Relaxed structures: Cs3Cl2I

In Cs3Cl2I, every Cl atom was replaced by F or Br. Each began in the structure of Cs3Cl2I, and the atoms and the lattice relaxed within its symmetry.

Cs3Cl2I (P-3m1), relaxed in HSE06 (VASP):
{"group": "P-3m1", "cell": {"a": 5.137, "c": 12.709}, "sites": [["Cl", "2d", "1/3", "2/3", 0.8457], ["Cs", "1a", 0, 0, 0], ["Cs", "2d", "1/3", "2/3", 0.3088], ["I", "1b", 0, 0, 0.5]]}

Cs3Cl2I (P-3m1), relaxed in PBEsol (VASP):
{"group": "P-3m1", "cell": {"a": 5.027, "c": 12.463}, "sites": [["Cl", "2d", "1/3", "2/3", 0.846], ["Cs", "1a", 0, 0, 0], ["Cs", "2d", "1/3", "2/3", 0.3079], ["I", "1b", 0, 0, 0.5]]}

Cs3Cl2I (P-3m1), relaxed in r2SCAN (VASP):
{"group": "P-3m1", "cell": {"a": 5.126, "c": 12.593}, "sites": [["Cl", "2d", "1/3", "2/3", 0.8468], ["Cs", "1a", 0, 0, 0], ["Cs", "2d", "1/3", "2/3", 0.3068], ["I", "1b", 0, 0, 0.5]]}

Cs3Cl2I (P-3m1), relaxed in WC (GPAW):
{"group": "P-3m1", "cell": {"a": 5.034, "c": 12.505}, "sites": [["Cl", "2d", "1/3", "2/3", 0.8458], ["Cs", "1a", 0, 0, 0], ["Cs", "2d", "1/3", "2/3", 0.3083], ["I", "1b", 0, 0, 0.5]]}

Cs3F2I (P-3m1), relaxed in HSE06 (VASP):
{"group": "P-3m1", "cell": {"a": 4.604, "c": 11.754}, "sites": [["Cs", "1a", 0, 0, 0], ["Cs", "2d", "1/3", "2/3", 0.2758], ["F", "2d", "1/3", "2/3", 0.862], ["I", "1b", 0, 0, 0.5]]}

Cs3F2I (P-3m1), relaxed in PBEsol (VASP):
{"group": "P-3m1", "cell": {"a": 4.5, "c": 11.556}, "sites": [["Cs", "1a", 0, 0, 0], ["Cs", "2d", "1/3", "2/3", 0.2743], ["F", "2d", "1/3", "2/3", 0.8625], ["I", "1b", 0, 0, 0.5]]}

Cs3F2I (P-3m1), relaxed in WC (GPAW):
{"group": "P-3m1", "cell": {"a": 4.502, "c": 11.599}, "sites": [["Cs", "1a", 0, 0, 0], ["Cs", "2d", "1/3", "2/3", 0.275], ["F", "2d", "1/3", "2/3", 0.8622], ["I", "1b", 0, 0, 0.5]]}

Cs3Br2I (P-3m1), relaxed in PBEsol (VASP):
{"group": "P-3m1", "cell": {"a": 5.185, "c": 12.761}, "sites": [["Br", "2d", "1/3", "2/3", 0.8409], ["Cs", "1a", 0, 0, 0], ["Cs", "2d", "1/3", "2/3", 0.3183], ["I", "1b", 0, 0, 0.5]]}

Cs3Br2I (P-3m1), relaxed in r2SCAN (VASP):
{"group": "P-3m1", "cell": {"a": 5.283, "c": 12.958}, "sites": [["Br", "2d", "1/3", "2/3", 0.8412], ["Cs", "1a", 0, 0, 0], ["Cs", "2d", "1/3", "2/3", 0.3177], ["I", "1b", 0, 0, 0.5]]}

Cs3Br2I (P-3m1), relaxed in WC (GPAW):
{"group": "P-3m1", "cell": {"a": 5.198, "c": 12.803}, "sites": [["Br", "2d", "1/3", "2/3", 0.8407], ["Cs", "1a", 0, 0, 0], ["Cs", "2d", "1/3", "2/3", 0.3185], ["I", "1b", 0, 0, 0.5]]}

Cs3Br2I (P-3m1), held on the lattice of Cs3Cl2I, relaxed in HSE06 (VASP):
{"group": "P-3m1", "cell": {"a": 5.136, "c": 12.712}, "sites": [["Br", "2d", "1/3", "2/3", 0.841], ["Cs", "1a", 0, 0, 0], ["Cs", "2d", "1/3", "2/3", 0.3181], ["I", "1b", 0, 0, 0.5]]}

Cs3Br2I (P-3m1), held on the lattice of Cs3Cl2I, relaxed in PBEsol (VASP):
{"group": "P-3m1", "cell": {"a": 5.027, "c": 12.463}, "sites": [["Br", "2d", "1/3", "2/3", 0.8412], ["Cs", "1a", 0, 0, 0], ["Cs", "2d", "1/3", "2/3", 0.3175], ["I", "1b", 0, 0, 0.5]]}

Cs3Br2I (P-3m1), held on the lattice of Cs3Cl2I, relaxed in r2SCAN (VASP):
{"group": "P-3m1", "cell": {"a": 5.126, "c": 12.596}, "sites": [["Br", "2d", "1/3", "2/3", 0.8417], ["Cs", "1a", 0, 0, 0], ["Cs", "2d", "1/3", "2/3", 0.3168], ["I", "1b", 0, 0, 0.5]]}

Cs3Br2I (P-3m1), held on the lattice of Cs3Cl2I, relaxed in WC (GPAW):
{"group": "P-3m1", "cell": {"a": 5.034, "c": 12.504}, "sites": [["Br", "2d", "1/3", "2/3", 0.8411], ["Cs", "1a", 0, 0, 0], ["Cs", "2d", "1/3", "2/3", 0.3177], ["I", "1b", 0, 0, 0.5]]}
